HfPtO4 (I41md)

This crystal was modelled from TiPtO4 (I41md) by replacing Ti by Hf.

r2SCAN: meta-GGA DFT (our DFT code), gave the structure
HSE06: hybrid DFT (VASP), at the r2SCAN geometry
PBEsol: plane-wave DFT (our DFT code), relaxed for itself

Computing times, on virtual CPUs of a shared AMD EPYC server
Method | k-points | One run
r2SCAN (our DFT code) | 7×7×7 | 1.8 min on 1 CPU
PBEsol (our DFT code) | 7×7×7 | 69 s on 1 CPU
r2SCAN (our DFT code, second run) | 7×7×7 | 56 s on 1 CPU
HSE06 (VASP) | 6×6×6 | not given
DD-RSH-CAM (VASP) | 4×4×4 | not given
One run is the wall time to compute the 12-atom cell from scratch, at fixed geometry with those k-points, plus any analysis of its bands, orbitals and charges, which differs between methods. HSE06 (VASP) takes its exact exchange from every second k-point along each axis. One run of DD-RSH-CAM (VASP) leaves out the run for its permittivity.

The HSE06 k-mesh misses a band edge, which was reached by a step of 0.08 eV along the r2SCAN bands. Spin-orbit coupling is left out of the properties listed below, though the crystal holds Pt.

Band gap (eV): r2SCAN gives 1.50, HSE06 gives 2.78, PBEsol gives 1.07
Formation energy (eV/atom): r2SCAN gives −2.138, PBEsol gives −1.981
Volume per atom (Å³): r2SCAN gives 11.80, PBEsol gives 11.71
Bulk modulus (GPa): PBEsol gives 235
Harmonic-mean electron mass (m_e): r2SCAN gives 1.031, PBEsol gives 0.991
Harmonic-mean hole mass (m_e): r2SCAN gives 1.62, PBEsol gives 1.54

In r2SCAN the gap is nearly direct; the valence edge is mainly O p and Pt d; the conduction edge is mainly Pt d and O p. The hybrid DD-RSH-CAM in the program VASP disagrees on the band gap, giving 3.65 eV.

At 0 K, r2SCAN finds no imaginary vibration at the zone centre.

The crystal is tetragonal (I41md). Its primitive cell in extended XYZ format, in Å:
12
Lattice="-3.3389 3.3389 3.1746 3.3389 -3.3389 3.1746 3.3389 3.3389 -3.1746" pbc="T T T"
O 0 2.053 1.532
O -2.053 3.339 3.119
O 0 4.625 1.532
O 2.053 3.339 3.119
O 3.339 -1.318 1.584
O 1.318 0 3.171
O 3.339 1.318 1.584
O 2.021 3.339 -0.004
Hf 0 0 1.568
Hf 0 3.339 3.156
Pt 0 0 4.773
Pt 0 3.339 0.011

Hf has 6 O at 2.05 to 2.07 Å; Pt has 6 O at 1.99 to 2.07 Å.